Relaxed structures: Ga7P4Sb3

In Ga7P4Sb3, one Sb atom in 6 (site 3 of 3) was replaced by Sn or Te. All runs used one cell of 28 atoms, in which the atoms and the lattice relaxed.

Ga7P4Sb3 (P1), relaxed in PBE (VASP):
28
Lattice="2.0555 -6.8112 -0.0001 8.2159 -0.0019 0.0009 -4.1069 1.2361 12.197" pbc="T T T"
Ga 2.056 -6.686 0.083
Ga 6.164 -6.687 0.083
P 4.11 -6.199 1.335
P 8.218 -6.2 1.336
Ga 8.218 -3.85 1.643
Ga 4.11 -3.849 1.643
Sb 2.055 -3.079 3.054
Sb 6.163 -3.08 3.054
Ga 2.054 -0.458 3.514
Ga 6.162 -0.459 3.514
P -0.001 0.035 4.765
P 4.107 0.034 4.766
Ga 2.057 -4.465 5.284
Ga 6.165 -4.466 5.285
Sb 0.003 -3.71 6.707
Sb 4.11 -3.711 6.708
Ga 0 -1.042 6.933
Ga 4.108 -1.043 6.933
P -2.055 -0.577 8.189
P 2.053 -0.578 8.189
Ga 0.004 -5.1 8.971
Ga 4.111 -5.101 8.971
P 2.057 -4.404 10.108
P 6.165 -4.405 10.109
Ga -2.053 -1.977 10.15
Ga 2.055 -1.978 10.15
Sb 0 -1.235 11.597
Sb 4.108 -1.236 11.597

Sn substituting for Sb (site 3 of 3) in Ga7P4Sb3 (P1), 1 in 6, relaxed in PBE (VASP):
28
Lattice="2.0132 -6.857 -0.0305 8.0447 -0.0024 0.0006 -4.0218 1.2992 12.3492" pbc="T T T"
Ga 6.033 -6.754 0.055
Ga 2.016 -6.724 0.065
P 8.047 -6.208 1.336
P 4.023 -6.23 1.351
Ga 4.014 -3.882 1.585
Ga 8.058 -3.862 1.629
Sb 2.029 -3.069 3.122
Sb 6.02 -3.072 3.1
Ga 6.034 -0.434 3.538
Ga 2.007 -0.439 3.551
P -0.006 0.055 4.834
P 4.024 0.065 4.818
Ga 2.004 -4.489 5.313
Ga 6.046 -4.48 5.302
Sb 0 -3.701 6.81
Sb 4.028 -3.7 6.789
Ga -0.004 -1.019 7.007
Ga 4.025 -1.017 6.984
P -2.022 -0.549 8.286
P 2.02 -0.546 8.271
Ga 0.009 -5.116 9.072
Ga 4.021 -5.117 9.052
P 2.023 -4.384 10.223
P 6.03 -4.401 10.22
Ga -1.954 -1.973 10.232
Ga 1.959 -1.972 10.21
Sb 4.017 -1.181 11.731
Sn 0.009 -1.149 11.778

Te substituting for Sb (site 3 of 3) in Ga7P4Sb3 (P1), 1 in 6, relaxed in PBE (VASP):
28
Lattice="2.0667 -6.8531 -0.0036 8.2779 0.0033 0.0115 -4.1212 1.2526 12.1858" pbc="T T T"
Ga 2.065 -6.711 0.089
Ga 6.215 -6.624 0.131
P 4.124 -6.236 1.327
P 8.291 -6.242 1.345
Ga 8.281 -3.889 1.645
Ga 4.144 -3.901 1.729
Sb 2.049 -3.076 3.046
Sb 6.232 -3.078 3.058
Ga 2.078 -0.442 3.531
Ga 6.214 -0.445 3.541
P 0.005 0.05 4.756
P 4.144 0.047 4.771
Ga 2.081 -4.489 5.28
Ga 6.214 -4.491 5.291
Sb 0.008 -3.728 6.691
Sb 4.143 -3.729 6.706
Ga 0.01 -1.05 6.914
Ga 4.147 -1.05 6.936
P -2.052 -0.567 8.166
P 2.066 -0.561 8.176
Ga 0.01 -5.132 8.957
Ga 4.156 -5.128 8.978
P 2.072 -4.443 10.092
P 6.229 -4.436 10.099
Ga -2.121 -2.022 10.077
Ga 2.149 -2.017 10.09
Te 0.008 -1.235 11.579
Sb 4.153 -1.218 11.607
